Computed properties of Sn2GePb (P3m1)

This crystal was modelled from Sn2GeSi (P3m1; itself made from Ge by substitution) by replacing Si by Pb.

Quantum ESPRESSO relaxed the cell in PBEsol, with GBRV 1.5 ultrasoft PBEsol pseudopotentials, cutoffs of 60 Ry for the orbitals and 480 Ry for the density, and Gaussian smearing of 0.1 eV. That geometry also served for rSCAN (GPAW). A copy was also relaxed with the machine-learned potential PET-MAD-S 1.6.

Computing times, on virtual CPUs of a shared server
Method | k-points | One run
PBEsol (Quantum ESPRESSO) | 11×11×3 | 4.3 min on 16 CPUs
rSCAN (GPAW) | 11×11×3 | not given
PET-MAD-S 1.6 | n/a | under 1 s on 1 CPU
One run is the wall time to compute the 8-atom cell from scratch, at fixed geometry with those k-points, plus any analysis of its bands, orbitals and charges, which differs between methods.

The density of states is a broadened average over interpolated bands, and can be 20% or more from the value at the Fermi level itself.

The crystal is trigonal (P3m1). Its primitive cell in POSCAR format:
Sn2GePb
1.0
2.2539 -3.9039 0
-4.5078 0 0
0 0 -14.9736
Pb Ge Sn
2 2 4
Direct
0 0 0.7964
0.6667 0.3333 0.5277
0.6667 0.3333 0.2094
0.6667 0.3333 0.0426
0 0 0.9907
0.6667 0.3333 0.7201
0 0 0.4513
0 0 0.2618

Method | Formation energy (eV/atom) | Volume per atom (Å³) | Bulk modulus (GPa) | Density of states at E_F (states/eV per atom)
PBEsol | 0.168 | 32.94 | n/a | 0.17
PET-MAD-S 1.6 | 0.125 | 33.66 | 42 | n/a
rSCAN | n/a | n/a | n/a | 0.10

It has no band gap in PBEsol.

At 0 K, PET-MAD-S 1.6 finds no imaginary vibration in a supercell of 32 atoms. In PBEsol it is unstable against its elements.